ZrTiWTe6 (P312)

ZrTiWTe6 was modelled from ZrTi2Te6 (P-31m) by replacing 50% of the Ti by W in an ordered pattern.

Method
The geometry is from r2SCAN+rVV10 (VASP, 450 eV cutoff) under symmetry constraints. Single-point runs followed with the hybrid HSE06 (VASP). Values from rev-vdW-DF2 (VASP) and LDA (GPAW) follow a separate relaxation.

Computing times, on virtual CPUs of a shared AMD EPYC server
Method | k-points | One run
r2SCAN+rVV10 (VASP) | 6×6×5 | not given
rev-vdW-DF2 (VASP) | 6×6×5 | not given
LDA (GPAW) | 6×6×5 | 2.6 min on 2 CPUs
r2SCAN (GPAW) | 6×6×5 | 8.4 min on 8 CPUs
HSE06 (VASP) | 6×6×6 | not given
PBEsol+DMFT (w2dynamics) | 6×6×6 | not given
One run is the wall time to compute the 9-atom cell from scratch, at fixed geometry with those k-points, plus any analysis of its bands, orbitals and charges, which differs between methods. HSE06 (VASP) takes its exact exchange from every second k-point along each axis. DMFT's k-points and times are for primitive cells, which can have fewer atoms, and one run covers its bands and all the iterations of its loop.

HSE06 tends to make a metal's bands too wide and its moments too large, so a GGA is often nearer to measurement. The density of states is a broadened average over interpolated bands, and can be 20% or more from the value at the Fermi level itself.

Structure
{"space_group": "P312 (No. 149)", "abc_angstrom": [6.507, 6.507, 6.807], "angles": [90, 90, 120], "sites": [["W", "1c", 0.3333, 0.6667, 0], ["Ti", "1e", 0.6667, 0.3333, 0], ["Zr", "1a", 0, 0, 0], ["Te", "6l", 0.0011, 0.3456, 0.2601]]}

Properties
Property | r2SCAN+rVV10 | HSE06 | rev-vdW-DF2 | LDA
Formation energy (eV/atom) | −0.550 | n/a | −0.467 | n/a
Volume per atom (Å³) | 27.74 | n/a | 26.90 | 24.89
Density of states within 0.4 eV of E_F (states/eV per atom) | 0.58 | 0.43 | 0.62 | 0.59

It has no band gap in r2SCAN+rVV10, and the states at the Fermi level are mainly W d and Te p. It has none in HSE06 either. The hybrid M06-SX in the program VASP has no result, as it failed a test of convergence. Dynamical mean-field theory (PBEsol+DMFT in w2dynamics; U = 3.7 eV and J = 0.57 eV on Ti d; a static U of 2 eV on Te p) describes the paramagnet at 600 K. Such results depend on U and J, and some true Mott insulators stay metals. The paramagnet is a Fermi liquid. It has a mass enhancement of 1.0 and no large unscreened d moment.